Relaxed structures: PbZnSe2

Hydrostatic pressure was applied to PbZnSe2. The atoms and the lattice relaxed at each pressure.

PbZnSe2 (P-6m2), at 0.5 GPa, relaxed in rev-vdW-DF2 (VASP):
{"group": "P-6m2", "cell": {"a": 4.04, "c": 17.186}, "sites": [["Pb", "2h", "1/3", "2/3", 0.3886], ["Se", "2g", 0, 0, 0.2967], ["Se", "2h", "1/3", "2/3", 0.1068], ["Zn", "2g", 0, 0, 0.1382]]}

PbZnSe2 (P-6m2), at 1 GPa, relaxed in rev-vdW-DF2 (VASP):
{"group": "P-6m2", "cell": {"a": 4.023, "c": 16.993}, "sites": [["Pb", "2h", "1/3", "2/3", 0.3896], ["Se", "2g", 0, 0, 0.2963], ["Se", "2h", "1/3", "2/3", 0.1053], ["Zn", "2g", 0, 0, 0.138]]}

PbZnSe2 (P-6m2), at 1.5 GPa, relaxed in rev-vdW-DF2 (VASP):
{"group": "P-6m2", "cell": {"a": 4.008, "c": 16.811}, "sites": [["Pb", "2h", "1/3", "2/3", 0.3906], ["Se", "2g", 0, 0, 0.2959], ["Se", "2h", "1/3", "2/3", 0.1036], ["Zn", "2g", 0, 0, 0.1379]]}

PbZnSe2 (P-6m2), at 2 GPa, relaxed in rev-vdW-DF2 (VASP):
{"group": "P-6m2", "cell": {"a": 3.991, "c": 16.647}, "sites": [["Pb", "2h", "1/3", "2/3", 0.3915], ["Se", "2g", 0, 0, 0.2953], ["Se", "2h", "1/3", "2/3", 0.1018], ["Zn", "2g", 0, 0, 0.1378]]}
